La4Lu2O9 (P-3m1)

La4Lu2O9 was derived from La4Y2O9 (P-3m1; itself made from La2O3 by substitution) by replacing Y by Lu.

Method
The geometry is from HSE06 (our DFT code, 420 eV cutoff) under symmetry constraints. Values from r2SCAN (our DFT code) and the machine-learned potential MACE-MPA-0 follow a separate relaxation.

Computing times, on virtual CPUs of a shared Intel Xeon server
Method | k-points | One run
HSE06 (our DFT code) | 8×8×2 | 79 s on 6 CPUs
HSE06 (VASP) | 4×4×1 | not given
r2SCAN (our DFT code) | 8×8×2 | 72 s on 1 CPU
r2SCAN+D3(BJ)-ATM (our DFT code) | 8×8×2 | 60 s on 1 CPU
DD-RSH-CAM (our DFT code) | 4×4×1 | 2.3 min on 1 CPU
HSE06+BSE (VASP) | 7×7×1 | not given
MACE-MPA-0 | n/a | under 1 s on 1 CPU
One run is the wall time to compute the 15-atom cell from scratch, at fixed geometry with those k-points, plus any analysis of its bands, orbitals and charges, which differs between methods. One run of DD-RSH-CAM (our DFT code) leaves out the run for its permittivity. Semilocal runs correct the energies, forces and stresses of HSE06 (VASP) for a coarse k-mesh, and a single run's time leaves them out. The time of a method with +BSE in its name includes its semilocal bands and screening, but not the run whose gap it borrows.

Structure
data_La4Lu2O9
_symmetry_space_group_name_H-M 'P-3m1'
_symmetry_Int_Tables_number 164
_cell_length_a 3.815
_cell_length_b 3.815
_cell_length_c 18.046
_cell_angle_alpha 90
_cell_angle_beta 90
_cell_angle_gamma 120
loop_
_atom_site_label
_atom_site_fract_x
_atom_site_fract_y
_atom_site_fract_z
O1 0.3333 0.6667 0.2254
O2 0.6667 0.3333 0.1257
O3 0 0 0.3493
O4 0 0 0
O5 0.6667 0.3333 0.4535
Lu1 0.3333 0.6667 0.4256
La1 0.3333 0.6667 0.0868
La2 0.6667 0.3333 0.2643

Stability
At 0 K, PBEsol in our DFT code finds no imaginary vibration at the zone centre, though MACE-MPA-0 finds it unstable against strain.

Properties
Property | Method and value
Band gap (eV) | HSE06 gives 5.46, r2SCAN gives 4.37
Formation energy (eV/atom) | HSE06 gives −3.500, r2SCAN gives −3.670, MACE-MPA-0 gives −3.606
Volume per atom (Å³) | HSE06 gives 15.16, r2SCAN gives 15.19, MACE-MPA-0 gives 15.21
Harmonic-mean hole mass (m_e) | r2SCAN gives 2.01

In HSE06 the gap is direct. LMBJ in the program VASP has no result, as it failed a test of convergence. Excitons were added by the Bethe-Salpeter equation (HSE06+BSE, in VASP), on PBEsol bands moved rigidly to the gap of HSE06. The equation's k-mesh and limited bands can put its refractive index 5% off, or 10% near the absorption edge. HSE06's gap is often 1 to 3 eV too narrow in a wide-gap crystal, and about 1 eV in a thin film, which puts the excitons too low by as much, and an index up to 15% too high. In HSE06+BSE, the mean refractive index at 589 nm is 2.17.